Orthorhombic Y2TiFe3Ge4 from first principles

Y2TiFe3Ge4 was built from YMn2Ge2 (I4/mmm) by replacing 75% of the Mn by Fe in an ordered pattern, then replacing Mn by Ti.

How was it computed?
We optimised the atoms and lattice with plane-wave PBEsol in VASP, keeping the symmetry. We then ran r2SCAN (VASP) and vdW-DF2 (VASP) on the result. For comparison we relaxed it with the machine-learned potential MACE-MPA-0.

Computing times, on virtual CPUs of a shared AMD EPYC server
Method | k-points | One run
PBEsol (VASP) | 7×6×7 | not given
vdW-DF2 (VASP) | 7×6×7 | not given
r2SCAN (VASP) | 7×6×7 | not given
MACE-MPA-0 | n/a | under 1 s on 1 CPU
PBEsol+DMFT (w2dynamics) | 6×8×8 | 11 min on 16 CPUs
One run is the wall time to compute the 10-atom cell from scratch, at fixed geometry with those k-points, plus any analysis of its bands, orbitals and charges, which differs between methods. DMFT's k-points and times are for primitive cells, which can have fewer atoms, and one run covers its bands and all the iterations of its loop.

vdW-DF2 is the second nonlocal van der Waals functional, made for molecules. The density of states is a broadened average over interpolated bands, and can be 20% or more from the value at the Fermi level itself. The spins were started parallel, and another order may lie lower.

Where are the atoms?
The crystal is orthorhombic (C222). Its primitive cell in extended XYZ format, in Å:
10
Lattice="3.8965 3.8965 0 3.8912 -3.8912 0 1.9483 1.9483 -5.4263" pbc="T T T"
Fe 1.947 0.001 -2.713
Fe 5.841 0.004 -2.713
Fe 3.895 1.95 -2.713
Ti 3.893 -1.944 -2.713
Ge 2.009 1.927 -1.251
Ge 5.781 1.972 -1.251
Ge 3.872 0.063 -4.175
Ge 3.918 3.836 -4.175
Y 3.873 -3.873 0
Y 3.912 -0.016 0

What does the calculation predict?
Property | Method and value
Formation energy (eV/atom) | PBEsol gives −0.562, MACE-MPA-0 gives −0.521
Spin moment per atom (μB) | PBEsol gives 0.54, r2SCAN gives 0.66, vdW-DF2 gives 0.36
Volume per atom (Å³) | PBEsol gives 16.46, MACE-MPA-0 gives 16.79
Bulk modulus (GPa) | MACE-MPA-0 gives 78
Density of states at E_F (states/eV per atom) | PBEsol gives 0.76, r2SCAN gives 0.39, vdW-DF2 gives 0.77

It has no band gap in PBEsol. Dynamical mean-field theory (PBEsol+DMFT in w2dynamics; U = 6.6 eV and J = 0.82 eV on Fe d; U = 3.7 eV and J = 0.57 eV on Ti d) describes the paramagnet at 600 K. Such results depend on U and J. The paramagnet is a bad metal, in which d electrons of Fe scatter too strongly to form quasiparticles, so it has no mass enhancement. It has unscreened d moments of up to 1.7 μB.

What is known of its stability?
At 0 K, MACE-MPA-0 finds no imaginary vibration in a supercell of 80 atoms.